Relaxed structures: WMo3S8

Biaxial strain was applied to WMo3S8 in the (010) plane. Positive strain is tensile. Indices refer to the conventional cell of the ordered crystal (Pmm2). On the hexagonal axes of the simpler crystal in which Mo and W aren't told apart, (010) is of the type {0001}. The atoms and the rest of the lattice relaxed, so that the only stress is the imposed one.

WMo3S8 (Pmm2), +1% biaxial strain in the (010) plane, relaxed in r2SCAN+rVV10 (VASP):
{"group": "Pmm2", "cell": {"a": 3.206, "b": 12.374, "c": 5.554}, "sites": [["Mo", "1a", 0, 0, 0.668], ["Mo", "1b", 0, 0.5, 0.3332], ["Mo", "1d", 0.5, 0.5, 0.8332], ["S", "2g", 0, 0.125, 0.3329], ["S", "2g", 0, 0.3751, 0.6665], ["S", "2h", 0.5, 0.1252, 0.8342], ["S", "2h", 0.5, 0.3751, 0.1665], ["W", "1c", 0.5, 0, 0.1656]]}

WMo3S8 (Pmm2), +2% biaxial strain in the (010) plane, relaxed in r2SCAN+rVV10 (VASP):
{"group": "Pmm2", "cell": {"a": 3.238, "b": 12.325, "c": 5.609}, "sites": [["Mo", "1a", 0, 0, 0.6681], ["Mo", "1b", 0, 0.5, 0.3332], ["Mo", "1d", 0.5, 0.5, 0.8332], ["S", "2g", 0, 0.1247, 0.3327], ["S", "2g", 0, 0.3754, 0.6665], ["S", "2h", 0.5, 0.1249, 0.8344], ["S", "2h", 0.5, 0.3754, 0.1665], ["W", "1c", 0.5, 0, 0.1655]]}

WMo3S8 (Pmm2), +3% biaxial strain in the (010) plane, relaxed in r2SCAN+rVV10 (VASP):
{"group": "Pmm2", "cell": {"a": 3.27, "b": 12.276, "c": 5.664}, "sites": [["Mo", "1a", 0, 0, 0.6683], ["Mo", "1b", 0, 0.5, 0.3331], ["Mo", "1d", 0.5, 0.5, 0.8331], ["S", "2g", 0, 0.1244, 0.3325], ["S", "2g", 0, 0.3756, 0.6664], ["S", "2h", 0.5, 0.1247, 0.8347], ["S", "2h", 0.5, 0.3756, 0.1664], ["W", "1c", 0.5, 0, 0.1654]]}

WMo3S8 (Pmm2), +3% biaxial strain in the (010) plane, relaxed in rev-vdW-DF2 (Quantum ESPRESSO):
{"group": "Pmm2", "cell": {"a": 3.264, "b": 12.218, "c": 5.654}, "sites": [["Mo", "1a", 0, 0, 0.6679], ["Mo", "1b", 0, 0.5, 0.3333], ["Mo", "1d", 0.5, 0.5, 0.8333], ["S", "2g", 0, 0.1261, 0.3328], ["S", "2g", 0, 0.3741, 0.6666], ["S", "2h", 0.5, 0.1263, 0.834], ["S", "2h", 0.5, 0.3741, 0.1666], ["W", "1c", 0.5, 0, 0.1655]]}

WMo3S8 (Pmm2), +3% biaxial strain in the (010) plane, other dimensions held, relaxed in r2SCAN+rVV10 (VASP):
{"group": "Pmm2", "cell": {"a": 3.27, "b": 12.431, "c": 5.664}, "sites": [["Mo", "1a", 0, 0, 0.6683], ["Mo", "1b", 0, 0.5, 0.3331], ["Mo", "1d", 0.5, 0.5, 0.8331], ["S", "2g", 0, 0.123, 0.3326], ["S", "2g", 0, 0.3771, 0.6664], ["S", "2h", 0.5, 0.1232, 0.8347], ["S", "2h", 0.5, 0.3771, 0.1664], ["W", "1c", 0.5, 0, 0.1655]]}

WMo3S8 (Pmm2), +3% biaxial strain in the (010) plane, other dimensions held, relaxed in rev-vdW-DF2 (Quantum ESPRESSO):
{"group": "Pmm2", "cell": {"a": 3.264, "b": 12.364, "c": 5.654}, "sites": [["Mo", "1a", 0, 0, 0.6681], ["Mo", "1b", 0, 0.5, 0.3331], ["Mo", "1d", 0.5, 0.5, 0.8331], ["S", "2g", 0, 0.1248, 0.333], ["S", "2g", 0, 0.3755, 0.6664], ["S", "2h", 0.5, 0.1249, 0.8342], ["S", "2h", 0.5, 0.3755, 0.1664], ["W", "1c", 0.5, 0, 0.1657]]}
